PtAg2Sn4 (C2/m)

This crystal was modelled from PdAg2Sn4 (C2/m) by replacing Pd by Pt.

Structure relaxed by r2SCAN in our DFT code. Relaxed separately: the hybrid HSE06 (our DFT code), PBEsol (our DFT code) and the machine-learned potential PET-OMat-S.

Computing times, on virtual CPUs of a shared AMD EPYC server
Method | k-points | One run
r2SCAN (our DFT code) | 9×9×7 | 2.2 min on 1 CPU
PBEsol (our DFT code) | 9×9×7 | 91 s on 1 CPU
r2SCAN+SOC (our DFT code) | 9×9×7 | 1.8 min on 4 CPUs
OFR2 (VASP) | 9×9×7 | not given
HSE06 (our DFT code) | 7×7×6 | 52 s on 8 CPUs
PET-OMat-S | n/a | under 1 s on 1 CPU
One run is the wall time to compute the 7-atom cell from scratch, at fixed geometry with those k-points, plus any analysis of its bands, orbitals and charges, which differs between methods.

r2SCAN: This metal's shear constants change too much with the k-mesh or smearing to give. HSE06 tends to make a metal's bands too wide and its moments too large, so a GGA is often nearer to measurement. The density of states is a broadened average over interpolated bands, and can be 20% or more from the value at the Fermi level itself.

{"space_group": "C2/m (No. 12)", "abc_angstrom": [13.069, 4.342, 5.716], "angles": [90, 103.19, 90], "sites": [["Pt", "2a", 0, 0, 0], ["Ag", "4i", 0.2127, 0, 0.3464], ["Sn", "4i", 0.8232, 0, 0.1646], ["Sn", "4i", 0.5496, 0, 0.295]]}

Property | r2SCAN | HSE06 | PBEsol | PET-OMat-S
Formation energy (eV/atom) | −0.129 | −0.183 | −0.210 | −0.182
Volume per atom (Å³) | 22.56 | 22.49 | 21.87 | 23.23
Bulk modulus (GPa) | 76 | 77 | 86 | 66
Density of states at E_F (states/eV per atom) | 0.29 | 0.26 | 0.33 | n/a
Shear modulus (GPa) | n/a | 30 | 29 | 21
Debye temperature from elasticity (K) | n/a | 213 | 208 | 178
Highest phonon at Γ (cm⁻¹) | n/a | 178 | 179 | 164

It has no band gap in r2SCAN. It has none in HSE06 either. GAM in the program VASP has no result, as its relaxation didn't settle in 14 steps.

At 0 K, PBEsol finds no imaginary vibration at the zone centre.